Relaxed structures: Mg14AlSn

One point defect at a time was put into Mg14AlSn: Al-on-Mg antisite (site 2 of 7); Ar interstitial. The perfect cell has 32 atoms. Its lattice was held, and the atoms relaxed.

Mg14AlSn (Amm2), relaxed in r2SCAN (VASP):
{"group": "Amm2", "cell": {"a": 10.135, "b": 6.424, "c": 10.815}, "sites": [["Al", "2b", 0.5, 0, 0.9971], ["Mg", "2a", 0, 0, 0.0019], ["Mg", "2a", 0, 0, 0.5024], ["Mg", "4c", 0.2492, 0, 0.3306], ["Mg", "4c", 0.2531, 0, 0.8323], ["Mg", "4d", 0, 0.2494, 0.7503], ["Mg", "4e", 0.5, 0.2499, 0.2508], ["Mg", "8f", 0.256, 0.2459, 0.0805], ["Sn", "2b", 0.5, 0, 0.4976]]}

Mg14AlSn (Amm2), relaxed in PBEsol (VASP):
{"group": "Amm2", "cell": {"a": 10.152, "b": 6.434, "c": 10.802}, "sites": [["Al", "2b", 0.5, 0, 0.9972], ["Mg", "2a", 0, 0, 0.0015], ["Mg", "2a", 0, 0, 0.5022], ["Mg", "4c", 0.2496, 0, 0.3308], ["Mg", "4c", 0.2536, 0, 0.8322], ["Mg", "4d", 0, 0.2492, 0.7504], ["Mg", "4e", 0.5, 0.2497, 0.2509], ["Mg", "8f", 0.2558, 0.2458, 0.0804], ["Sn", "2b", 0.5, 0, 0.4984]]}

A neutral Al-on-Mg antisite (site 2 of 7) in Mg14AlSn (Amm2), 32-atom cell, relaxed in r2SCAN (VASP):
32
Lattice="0 -6.4236 0 10.135 0 0 0 0 10.8155" pbc="T T T"
Mg 0 -3.212 0.025
Mg 0 0 0.024
Mg 2.589 -4.84 0.881
Mg 7.546 -4.84 0.881
Mg 2.589 -1.583 0.881
Mg 7.546 -1.583 0.881
Mg 0 -4.815 2.742
Mg 5.067 -4.823 2.716
Mg 0 -1.609 2.742
Mg 5.067 -1.6 2.716
Mg 2.58 -3.212 3.591
Mg 7.555 -3.212 3.591
Mg 2.494 0 3.599
Mg 7.641 0 3.599
Mg 0 -3.212 5.412
Al 5.067 -3.212 5.387
Al 0 0 5.434
Sn 5.067 0 5.38
Mg 2.56 -4.799 6.267
Mg 7.575 -4.799 6.267
Mg 2.56 -1.625 6.267
Mg 7.575 -1.625 6.267
Mg 0 -4.845 8.076
Mg 5.067 -4.809 8.105
Mg 0 -1.579 8.076
Mg 5.067 -1.614 8.105
Mg 2.513 -3.212 8.973
Mg 7.622 -3.212 8.973
Mg 2.571 0 9.017
Mg 7.564 0 9.017
Sn 5.067 -3.212 10.781
Al 5.067 0 10.79

A neutral Al-on-Mg antisite (site 2 of 7) in Mg14AlSn (Amm2), 32-atom cell, relaxed in PBEsol (VASP):
32
Lattice="0 -6.4341 0 10.1523 0 0 0 0 10.8016" pbc="T T T"
Mg 0 -3.217 0.022
Mg 0 0 0.022
Mg 2.593 -4.849 0.877
Mg 7.559 -4.849 0.877
Mg 2.593 -1.585 0.877
Mg 7.559 -1.585 0.877
Mg 0 -4.822 2.735
Mg 5.076 -4.832 2.713
Mg 0 -1.612 2.735
Mg 5.076 -1.602 2.713
Mg 2.588 -3.217 3.587
Mg 7.564 -3.217 3.587
Mg 2.501 0 3.592
Mg 7.651 0 3.592
Mg 0 -3.217 5.402
Al 5.076 -3.217 5.383
Al 0 0 5.422
Sn 5.076 0 5.377
Mg 2.566 -4.806 6.26
Mg 7.587 -4.806 6.26
Mg 2.566 -1.628 6.26
Mg 7.587 -1.628 6.26
Mg 0 -4.854 8.069
Mg 5.076 -4.818 8.097
Mg 0 -1.58 8.069
Mg 5.076 -1.616 8.097
Mg 2.522 -3.217 8.963
Mg 7.631 -3.217 8.963
Mg 2.581 0 9.003
Mg 7.572 0 9.003
Sn 5.076 -3.217 10.775
Al 5.076 0 10.78

A neutral Ar interstitial in Mg14AlSn (Amm2), 32-atom cell, relaxed in r2SCAN (VASP):
33
Lattice="0 -6.4236 0 10.135 0 0 0 0 10.8155" pbc="T T T"
Sn 5.056 -3.086 0.045
Al 5.09 -0.223 0.154
Mg 2.621 -4.907 0.686
Mg 7.641 -1.659 0.704
Mg 7.529 -4.87 0.75
Mg 2.489 -1.624 0.788
Mg 5.027 -1.633 2.534
Mg 0.052 -4.856 2.611
Mg 5.082 -4.826 2.616
Mg 0.005 -1.613 2.684
Mg 7.549 -0.125 3.204
Mg 2.543 -3.271 3.43
Mg 7.58 -3.182 3.372
Mg 2.611 -0.019 3.386
Al 5.001 -2.997 4.914
Sn 5.078 -0.194 5.111
Mg 0.265 -3.107 5.367
Mg 0.531 -0.098 5.393
Ar 8.307 -5.26 5.624
Mg 7.509 -1.825 6.179
Mg 2.77 -1.709 6.234
Mg 2.941 -4.79 6.27
Mg 6.167 -4.518 6.709
Mg 10.035 -1.645 8.014
Mg 0.086 -4.823 8.112
Mg 5.086 -1.695 8.071
Mg 4.772 -5.021 8.891
Mg 2.469 -3.194 8.904
Mg 2.41 -0.159 8.88
Mg 7.502 -0.022 8.928
Mg 7.595 -3.276 8.951
Mg 0.001 -3.259 10.773
Mg 10.099 -0.021 10.75

A neutral Ar interstitial in Mg14AlSn (Amm2), 32-atom cell, relaxed in PBEsol (VASP):
33
Lattice="0 -6.4341 0 10.1523 0 0 0 0 10.8016" pbc="T T T"
Sn 5.071 -3.107 0.041
Al 5.112 -0.216 0.15
Mg 2.629 -4.92 0.686
Mg 7.658 -1.661 0.707
Mg 7.551 -4.88 0.753
Mg 2.502 -1.626 0.78
Mg 5.045 -1.633 2.53
Mg 0.053 -4.867 2.621
Mg 5.099 -4.837 2.613
Mg 0.01 -1.618 2.678
Mg 7.568 -0.128 3.219
Mg 2.552 -3.274 3.417
Mg 7.595 -3.2 3.383
Mg 2.631 -0.017 3.384
Al 4.997 -3.001 4.903
Sn 5.097 -0.182 5.123
Mg 0.262 -3.124 5.358
Mg 0.539 -0.105 5.381
Ar 8.323 -5.268 5.634
Mg 7.53 -1.822 6.165
Mg 2.778 -1.714 6.225
Mg 2.936 -4.799 6.254
Mg 6.178 -4.492 6.708
Mg 10.043 -1.645 8
Mg 0.07 -4.829 8.086
Mg 5.089 -1.694 8.069
Mg 4.75 -5.044 8.855
Mg 7.607 -3.275 8.945
Mg 2.465 -3.203 8.891
Mg 2.392 -0.165 8.862
Mg 7.504 -0.014 8.904
Mg 10.117 -0.018 10.736
Mg 0.006 -3.267 10.762
